Relaxed structures: TaMoRu3Pt3

In TaMoRu3Pt3, one Ru atom in 9 was replaced by Fe, Ni or Ag. All runs used one cell of 24 atoms, in which the atoms and the lattice relaxed.

TaMoRu3Pt3 (P-6m2), relaxed in PBEsol:
{"group": "P-6m2", "cell": {"a": 5.519, "c": 4.399}, "sites": [["Mo", "1a", 0, 0, 0], ["Pt", "3j", 0.0052, 0.5026, 0], ["Ru", "3k", 0.1664, 0.3328, 0.5], ["Ta", "1f", "2/3", "1/3", 0.5]]}

Fe substituting for Ru in TaMoRu3Pt3 (P-6m2), 1 in 9, spin-polarized, relaxed in r2SCAN:
24
Lattice="-2.7772 -4.8102 -4.4208 2.7551 -4.7966 4.4198 -5.5315 -0.0123 4.4198" pbc="T T T"
Ru -4.153 -4.006 -2.205
Ru -1.397 -4.005 -2.214
Pt -1.422 -7.22 0.002
Pt -5.523 -4.791 0.011
Mo -2.763 -4.816 -0.04
Pt -4.168 -2.437 0.009
Pt -1.369 -2.421 -0.009
Ru -4.175 -8.809 2.207
Ta -5.56 -6.423 2.211
Ru -2.811 -6.394 2.203
Ta -0.029 -6.396 2.209
Fe -4.127 -4.03 2.209
Ru -1.422 -3.988 2.216
Ru 1.371 -4.007 2.204
Ta -2.772 -1.592 2.208
Ru -0.013 -1.599 2.212
Pt -4.142 -7.223 4.428
Pt -5.527 -4.791 4.409
Pt -0.012 -4.777 4.416
Pt -4.166 -2.441 4.408
Pt -1.372 -2.414 4.42
Mo -5.522 -0.018 4.42
Mo -2.764 -4.818 4.459
Ru -2.784 -6.407 6.633

Fe substituting for Ru in TaMoRu3Pt3 (P-6m2), 1 in 9, spin-polarized, relaxed in PBEsol:
24
Lattice="-2.7548 -4.7714 -4.3894 2.7477 -4.7677 4.3898 -5.5028 -0.0043 4.3898" pbc="T T T"
Ru -2.755 -6.358 -2.195
Ru -4.127 -3.977 -2.191
Pt -1.401 -7.164 0.001
Mo -2.759 -4.768 0.003
Pt -5.488 -4.745 0.02
Pt -4.149 -2.416 0.018
Pt -1.356 -2.399 -0.003
Ta -5.503 -6.353 2.194
Ta -0.012 -6.356 2.195
Ru -2.774 -6.339 2.195
Ru -6.874 -3.978 2.195
Fe -4.12 -3.984 2.195
Ru -1.407 -3.971 2.195
Ru -5.502 -1.601 2.195
Ta -2.76 -1.601 2.197
Pt -4.111 -7.169 4.393
Mo -2.76 -4.77 4.387
Pt -5.492 -4.743 4.372
Pt -0.006 -4.748 4.389
Pt -4.145 -2.418 4.37
Pt -1.354 -2.399 4.39
Mo -5.498 -0.007 4.39
Ru -4.129 -3.981 6.581
Ru -1.382 -3.979 6.585

Ni substituting for Ru in TaMoRu3Pt3 (P-6m2), 1 in 9, relaxed in r2SCAN:
24
Lattice="-2.775 -4.8065 -4.4055 2.7562 -4.795 4.4048 -5.5307 -0.0105 4.4048" pbc="T T T"
Ru -2.78 -6.402 -2.199
Ru -1.395 -4.003 -2.205
Pt -1.414 -7.214 0.001
Pt -5.518 -4.786 0.02
Mo -2.769 -4.807 -0.048
Pt -4.168 -2.44 0.019
Pt -1.367 -2.421 -0.004
Ru -1.398 -8.798 2.203
Ta -5.547 -6.409 2.202
Ru -2.8 -6.376 2.196
Ta -0.027 -6.393 2.202
Ni -4.14 -4.018 2.202
Ru -1.428 -3.999 2.208
Ru 1.371 -4.003 2.201
Ta -2.773 -1.603 2.202
Pt -4.136 -7.218 4.408
Pt -5.52 -4.783 4.385
Pt -0.01 -4.78 4.403
Pt -4.163 -2.44 4.384
Pt -1.364 -2.416 4.405
Mo -5.528 -0.012 4.405
Mo -2.771 -4.811 4.452
Ru -2.78 -6.402 6.609
Ru -1.395 -4.004 6.604

Ni substituting for Ru in TaMoRu3Pt3 (P-6m2), 1 in 9, relaxed in PBEsol:
24
Lattice="-2.7601 -4.7806 -4.3878 2.7439 -4.7705 4.387 -5.5033 -0.009 4.387" pbc="T T T"
Ru -2.764 -6.367 -2.191
Ru -1.388 -3.982 -2.196
Pt -1.406 -7.176 0
Pt -5.492 -4.758 0.017
Mo -2.755 -4.78 -0.038
Pt -4.148 -2.425 0.017
Pt -1.359 -2.408 -0.004
Ru -1.387 -8.753 2.195
Ta -5.518 -6.374 2.193
Ta -0.024 -6.36 2.193
Ru -2.782 -6.345 2.188
Ni -4.117 -3.996 2.193
Ru -1.416 -3.979 2.198
Ru 1.367 -3.982 2.192
Ta -2.758 -1.595 2.194
Pt -4.113 -7.179 4.39
Pt -5.493 -4.755 4.369
Mo -2.758 -4.784 4.424
Pt -0.008 -4.754 4.386
Pt -4.144 -2.425 4.369
Pt -1.356 -2.403 4.387
Mo -5.501 -0.01 4.387
Ru -2.765 -6.367 6.582
Ru -1.388 -3.983 6.577

Ag substituting for Ru in TaMoRu3Pt3 (P-6m2), 1 in 9, relaxed in r2SCAN:
24
Lattice="-2.7912 -4.8344 -4.4373 2.7632 -4.8165 4.4353 -5.5528 -0.0152 4.4353" pbc="T T T"
Ru -1.437 -4.031 -2.231
Mo -2.758 -4.85 -0.115
Pt -1.432 -7.261 0.001
Pt -5.567 -4.831 -0.022
Pt -0.012 -4.818 0.019
Pt -1.376 -2.445 -0.006
Ru -1.412 -8.843 2.217
Ta -5.611 -6.496 2.225
Ru -2.802 -6.454 2.2
Ta -0.033 -6.425 2.217
Ag -4.158 -4.043 2.217
Ru -1.392 -4.013 2.234
Ru 1.372 -4.022 2.216
Ta -2.761 -1.559 2.208
Ru -0.022 -1.604 2.227
Pt -4.151 -7.252 4.44
Pt -1.414 -7.246 4.414
Pt -0.009 -4.795 4.432
Pt -1.384 -2.422 4.435
Mo -5.551 -0.016 4.435
Mo -2.76 -4.853 4.548
Pt -4.181 -2.43 4.455
Ru -1.411 -4.011 6.644
Ru -2.808 -6.406 6.665

Ag substituting for Ru in TaMoRu3Pt3 (P-6m2), 1 in 9, relaxed in PBEsol:
24
Lattice="-2.7751 -4.8067 -4.4175 2.7504 -4.7907 4.4157 -5.524 -0.0134 4.4157" pbc="T T T"
Ru -1.426 -4.007 -2.22
Mo -2.746 -4.819 -0.103
Pt -1.423 -7.219 0.001
Pt -5.537 -4.801 -0.022
Pt -0.012 -4.788 0.02
Pt -1.367 -2.43 -0.006
Mo 0.001 0 0
Ru -1.401 -8.795 2.207
Ta -5.575 -6.454 2.215
Ru -2.785 -6.415 2.191
Ta -0.029 -6.391 2.207
Ag -4.136 -4.019 2.207
Ru -1.386 -3.991 2.222
Ru 1.367 -4 2.207
Ta -2.747 -1.556 2.199
Ru -0.019 -1.596 2.216
Pt -4.127 -7.212 4.419
Pt -1.408 -7.207 4.394
Pt -0.008 -4.769 4.412
Pt -4.16 -2.415 4.436
Pt -1.373 -2.41 4.416
Mo -2.748 -4.823 4.516
Ru -2.792 -6.372 6.634
Ru -1.401 -3.99 6.615
